Crystal record: Tl2Pb2CrO6 (I4/mmm)

This crystal was built from Tl2Ba2CuO6 (I4/mmm) by replacing Ba by Pb, then replacing Cu by Cr.

How was it computed?
The geometry is from PBE (420 eV cutoff) under symmetry constraints.

Computing times, on virtual CPUs of a shared Intel Xeon (Granite Rapids) server
Method | k-points | One run
PBE | 9×9×9 | 2 min on 4 CPUs
r2SCAN | 9×9×9 | 4.4 min on 2 CPUs
One run is the wall time to compute the 11-atom cell from scratch, at fixed geometry with those k-points, plus any analysis of its bands, orbitals and charges, which differs between methods.

A machine-learned potential finds that this structure, once disturbed, distorts and gains at least 70 meV per atom. PBE often misses the gap of magnetic compounds like this one. The density of states is a broadened average over interpolated bands, and can be 20% or more from the value at the Fermi level itself. Bulk Tl2Pb2CrO6 was computed with parallel spins. At its relaxed geometry under PBE, the lower of two antiparallel starts ends within 15 meV per magnetic atom, so the true order is left open.

Where are the atoms?
The crystal is tetragonal, I4/mmm (No. 139), with a = 3.718 Å, c = 24.508 Å. Its sites are O 4e (0, 0, 0.1891), 4e (0, 0, 0.4200), 4c (0, 1/2, 0); Cr 2b (0, 0, 1/2); Pb 4e (0, 0, 0.0888); Tl 4e (0, 0, 0.2997).

What does the calculation predict?
Property | PBE
Formation energy (eV/atom) | −1.019
Spin moment per atom (μB) | 0.12
Volume per atom (Å³) | 15.40
Density of states within 0.4 eV of E_F (states/eV per atom) | 0.39

It has no band gap in PBE, and the states at the Fermi level are mainly O p and Cr d. The machine-learned potential PET-OMat-S has no result, as it relaxes the crystal to another structure.